Relaxed structures: Zn3V2O8

In Zn3V2O8, one Zn atom in 6 (site 1 of 2) was replaced by P or Te. All runs used one cell of 26 atoms, in which the atoms and the lattice relaxed.

Zn3V2O8 (Cmce), relaxed in N12 (VASP):
{"group": "Cmce", "cell": {"a": 6.054, "b": 11.509, "c": 8.236}, "sites": [["O", "8f", 0, 0.0004, 0.2449], ["O", "8f", 0, 0.2499, 0.7743], ["O", "16g", 0.2271, 0.1173, 0.4991], ["V", "8f", 0, 0.1216, 0.3799], ["Zn", "4a", 0, 0, 0], ["Zn", "8e", 0.25, 0.1364, 0.75]]}

P substituting for Zn (site 1 of 2) in Zn3V2O8 (Cmce), 1 in 6, spin-polarized, relaxed in r2SCAN (our DFT code):
{"group": "C2/m", "cell": {"a": 11.736, "b": 5.886, "c": 8.041, "beta": 91.04}, "sites": [["O", "4i", 0.001, 0, 0.7797], ["O", "4i", 0.0135, 0.5, 0.7484], ["O", "4i", 0.2413, 0.5, 0.232], ["O", "4i", 0.2469, 0, 0.2648], ["O", "8j", 0.1023, 0.2097, 0.0032], ["O", "8j", 0.1177, 0.2276, 0.4954], ["P", "2a", 0, 0, 0], ["V", "4i", 0.1164, 0.5, 0.1141], ["V", "4i", 0.1225, 0, 0.37], ["Zn", "2d", 0, 0.5, 0.5], ["Zn", "8j", 0.1397, 0.2473, 0.7539]]}

P substituting for Zn (site 1 of 2) in Zn3V2O8 (Cmce), 1 in 6, spin-polarized, relaxed in PBEsol (our DFT code):
{"group": "C2/m", "cell": {"a": 11.759, "b": 5.875, "c": 7.984, "beta": 90.72}, "sites": [["O", "4i", 0.0029, 0, 0.78], ["O", "4i", 0.0114, 0.5, 0.7532], ["O", "4i", 0.2398, 0.5, 0.2289], ["O", "4i", 0.2476, 0, 0.2632], ["O", "8j", 0.103, 0.2117, 0.0046], ["O", "8j", 0.1171, 0.2295, 0.4964], ["P", "2a", 0, 0, 0], ["V", "4i", 0.1163, 0.5, 0.1117], ["V", "4i", 0.1219, 0, 0.3693], ["Zn", "2d", 0, 0.5, 0.5], ["Zn", "8j", 0.1404, 0.2474, 0.7527]]}

P substituting for Zn (site 1 of 2) in Zn3V2O8 (Cmce), 1 in 6, spin-polarized, relaxed in N12 (VASP):
{"group": "C2/m", "cell": {"a": 11.726, "b": 5.857, "c": 7.995, "beta": 90.65}, "sites": [["O", "4i", 0.0026, 0, 0.7826], ["O", "4i", 0.0113, 0.5, 0.7518], ["O", "4i", 0.2392, 0.5, 0.2276], ["O", "4i", 0.2475, 0, 0.2645], ["O", "8j", 0.1016, 0.2108, 0.0038], ["O", "8j", 0.1164, 0.2278, 0.4961], ["P", "2a", 0, 0, 0], ["V", "4i", 0.1153, 0.5, 0.1118], ["V", "4i", 0.1214, 0, 0.3684], ["Zn", "2d", 0, 0.5, 0.5], ["Zn", "8j", 0.1404, 0.2465, 0.7528]]}

P substituting for Zn (site 1 of 2) in Zn3V2O8 (Cmce), 1 in 6, spin-polarized, relaxed in r2SCAN+D3(BJ)-ATM (our DFT code):
{"group": "C2/m", "cell": {"a": 11.705, "b": 5.879, "c": 8.012, "beta": 90.98}, "sites": [["O", "4i", 0.0013, 0, 0.7794], ["O", "4i", 0.0135, 0.5, 0.7492], ["O", "4i", 0.2411, 0.5, 0.2331], ["O", "4i", 0.2468, 0, 0.2635], ["O", "8j", 0.1026, 0.2093, 0.0033], ["O", "8j", 0.1179, 0.2281, 0.4954], ["P", "2a", 0, 0, 0], ["V", "4i", 0.1168, 0.5, 0.1134], ["V", "4i", 0.1225, 0, 0.3698], ["Zn", "2d", 0, 0.5, 0.5], ["Zn", "8j", 0.1398, 0.2472, 0.7536]]}

Te substituting for Zn (site 1 of 2) in Zn3V2O8 (Cmce), 1 in 6, spin-polarized, relaxed in r2SCAN (our DFT code):
{"group": "C2/m", "cell": {"a": 11.619, "b": 6.125, "c": 8.452, "beta": 90.5}, "sites": [["O", "4i", 0.0009, 0, 0.2545], ["O", "4i", 0.005, 0.5, 0.7379], ["O", "4i", 0.2448, 0, 0.2749], ["O", "4i", 0.2474, 0, 0.7673], ["O", "8j", 0.1195, 0.2272, 0.5019], ["O", "8j", 0.1196, 0.2688, 0.9949], ["Te", "2a", 0, 0, 0], ["V", "4i", 0.1234, 0, 0.3891], ["V", "4i", 0.1237, 0.5, 0.1261], ["Zn", "2d", 0, 0.5, 0.5], ["Zn", "8j", 0.1401, 0.2582, 0.7455]]}

Te substituting for Zn (site 1 of 2) in Zn3V2O8 (Cmce), 1 in 6, spin-polarized, relaxed in PBEsol (our DFT code):
{"group": "C2/m", "cell": {"a": 11.603, "b": 6.171, "c": 8.387, "beta": 90.05}, "sites": [["O", "4i", 0.0015, 0, 0.2565], ["O", "4i", 0.0029, 0.5, 0.7409], ["O", "4i", 0.2451, 0, 0.772], ["O", "4i", 0.2463, 0, 0.2738], ["O", "8j", 0.1191, 0.2288, 0.503], ["O", "8j", 0.1205, 0.2754, 0.9978], ["Te", "2a", 0, 0, 0], ["V", "4i", 0.1237, 0, 0.3905], ["V", "4i", 0.1243, 0.5, 0.1266], ["Zn", "2d", 0, 0.5, 0.5], ["Zn", "8j", 0.1404, 0.2582, 0.7451]]}

Te substituting for Zn (site 1 of 2) in Zn3V2O8 (Cmce), 1 in 6, spin-polarized, relaxed in N12 (VASP):
{"group": "C2/m", "cell": {"a": 11.629, "b": 6.13, "c": 8.388, "beta": 90.38}, "sites": [["O", "4i", 0.001, 0, 0.253], ["O", "4i", 0.003, 0.5, 0.7409], ["O", "4i", 0.2449, 0, 0.2765], ["O", "4i", 0.2476, 0, 0.7733], ["O", "8j", 0.1179, 0.2705, 0.9955], ["O", "8j", 0.118, 0.2272, 0.5036], ["Te", "2a", 0, 0, 0], ["V", "4i", 0.122, 0.5, 0.1252], ["V", "4i", 0.1222, 0, 0.3896], ["Zn", "2d", 0, 0.5, 0.5], ["Zn", "8j", 0.1422, 0.2577, 0.746]]}

Te substituting for Zn (site 1 of 2) in Zn3V2O8 (Cmce), 1 in 6, spin-polarized, relaxed in r2SCAN+D3(BJ)-ATM (our DFT code):
{"group": "C2/m", "cell": {"a": 11.588, "b": 6.107, "c": 8.43, "beta": 90.47}, "sites": [["O", "4i", 0.0006, 0, 0.2548], ["O", "4i", 0.0051, 0.5, 0.7383], ["O", "4i", 0.2444, 0, 0.2735], ["O", "4i", 0.2476, 0, 0.7658], ["O", "8j", 0.1198, 0.2283, 0.5017], ["O", "8j", 0.12, 0.2683, 0.9949], ["Te", "2a", 0, 0, 0], ["V", "4i", 0.1234, 0, 0.3891], ["V", "4i", 0.1239, 0.5, 0.1261], ["Zn", "2d", 0, 0.5, 0.5], ["Zn", "8j", 0.1402, 0.2582, 0.7453]]}
